Mn6O11F (Amm2)

The starting structure is Materials Project mp-759250.

Method
VASP relaxed the atoms and the lattice in PBE+U, with PBE PAW potentials (O, F, Mn_pv), a 520 eV cutoff, Gaussian smearing of 0.05 eV, U = 3.9 eV on Mn d and 8×4×4 k-points along the computed cell's own vectors. r2SCAN was run once at that geometry, with no U, from the same starting spins. The spins are collinear and spin–orbit coupling is left out, so no moment has an orbital part. An atom's moment is the part within a sphere round it, so the atoms' moments needn't add up to the cell's. In a test, such moments on V to Ni lay typically 0.2 to 0.4 μB from measured ordered moments. In a test, a search of spin orders like the one below ended with antiparallel spins for three in four known antiferromagnets, and with parallel ones for seven in eight ferromagnets.

Computing times, on virtual CPUs of a shared Intel Xeon server
Method | k-points | Work | Runs | Total CPU time
PBE+U (VASP) | 8×4×4 | 1 cell of 18 atoms, relaxed | 5 | 6.9 h
r2SCAN (VASP) | 8×4×4 | 1 cell of 18 atoms, fixed geometry | 1 | 3 h
A total includes any relaxation, mostly from another method's geometry, and further runs for band edges, spin states, other properties or references, whose cells and meshes can differ.

In a metal, r2SCAN tends to overstate moments. The PBE+U formation energy is against the pure elements, each relaxed by the same method but with no U on Mn. It includes the fitted corrections of Wang et al. (2021) that the Materials Project uses: −0.687 eV for each O, −0.462 eV for each F and −1.668 eV for each Mn. In a test on known compounds, such values lay typically 0.05 eV per atom from measured enthalpies, and over 0.18 in one case of ten. It doesn't show whether the crystal is stable against other compounds.

Structure
The crystal is orthorhombic (Amm2). Its 18-atom cell in fractional coordinates:
a, b, c = 2.978, 10.139, 10.139 Å; α, β, γ = 36.19°, 90°, 90°
O 0.5 0.9315 0.9315
O 0 0.3057 0.6977
O 0 0.0261 0.6386
O 0 0.6977 0.3057
O 0 0.3586 0.974
O 0.5 0.73 0.73
O 0.5 0.3991 0.3991
O 0.5 0.2708 0.2708
O 0.5 0.6021 0.6021
O 0 0.974 0.3586
O 0 0.6386 0.0261
F 0.5 0.0662 0.0662
Mn 0 0.9921 0.9921
Mn 0.5 0.8301 0.8301
Mn 0.5 0.5 0.5
Mn 0 0.6664 0.6664
Mn 0 0.3353 0.3353
Mn 0.5 0.1737 0.1737

Spin moments in μB, in the same order of atoms:
PBE+U: −0.18 −0.12 −0.11 −0.12 −0.11 −0.11 −0.12 −0.13 −0.12 −0.11 −0.11 0.00 3.64 3.26 3.30 3.25 3.31 3.31
r2SCAN: −0.06 −0.02 0.00 −0.02 −0.01 0.00 −0.01 −0.02 −0.01 −0.01 0.00 0.02 3.40 3.04 3.08 3.00 3.06 3.05

Results
Net spin moment of the 18-atom cell: PBE+U gives 19.00 μB, r2SCAN gives 18.99 μB
Formation energy: PBE+U gives −1.864 eV/atom
Volume: PBE+U gives 10.04 Å³ per atom

In PBE+U the state given has parallel spins, and no gap or one of under 0.1 eV. Its spins started with sizes of 5 μB on Mn. The crystal was first relaxed from a start with parallel spins, and two other patterns of signs were then tried at that geometry. The first state is the one given. The nearest other had antiparallel spins that don't cancel, with a net moment of 5.83 μB for this cell, and lay 32 meV per atom of Mn above it. An order that wasn't tried may lie lower. The relaxation kept the symmetry of the atoms and their starting spins. Any distortions of under 0.02 Å were then averaged out.